Ga3Al3NSb5 (Pmm2)

This crystal was modelled from Ga3Al3NAs5 (Pmm2; itself made from AlAs by substitution) by replacing As by Sb.

How was it computed?
Structure relaxed by PBE in the program VASP. Relaxed separately: the machine-learned potential PET-OMAD-S.

Computing times, on virtual CPUs of a shared server
Method | k-points | One run
PBE (VASP) | 7×7×2 | 3.1 min on 4 CPUs
r2SCAN (VASP) | 7×7×2 | 8 min on 8 CPUs
PET-OMAD-S | n/a | under 1 s on 1 CPU
One run is the wall time to compute the 12-atom cell from scratch, at fixed geometry with those k-points, plus any analysis of its bands, orbitals and charges, which differs between methods.

A machine-learned potential finds that this structure, once disturbed, distorts and gains at least 57 meV per atom. The density of states is a broadened average over interpolated bands, and can be 20% or more from the value at the Fermi level itself.

What does the calculation predict?
Property | Method and value
Formation energy (eV/atom) | PBE gives 0.029, PET-OMAD-S gives 0.032
Volume per atom (Å³) | PBE gives 26.45, PET-OMAD-S gives 25.14
Density of states within 0.4 eV of E_F (states/eV per atom) | PBE gives 0.15

It has no band gap in PBE.

What is known of its stability?
At 0 K, PET-OMAD-S finds it unstable, with imaginary vibration at the zone centre (down to 79i cm⁻¹). In PBE it is unstable against its elements.

Where are the atoms?
data_Ga3Al3NSb5
_symmetry_space_group_name_H-M 'Pmm2'
_symmetry_Int_Tables_number 25
_cell_length_a 4.218
_cell_length_b 4.222
_cell_length_c 17.822
_cell_angle_alpha 90
_cell_angle_beta 90
_cell_angle_gamma 90
loop_
_atom_site_label
_atom_site_fract_x
_atom_site_fract_y
_atom_site_fract_z
N1 0 0.5 0.0832
Al1 0 0 0.3103
Al2 0.5 0.5 0.4929
Al3 0.5 0.5 0.8561
Ga1 0 0 0.0367
Ga2 0.5 0.5 0.13
Ga3 0 0 0.6743
Sb1 0.5 0 0.2209
Sb2 0 0.5 0.402
Sb3 0.5 0 0.5839
Sb4 0 0.5 0.7644
Sb5 0.5 0 0.9454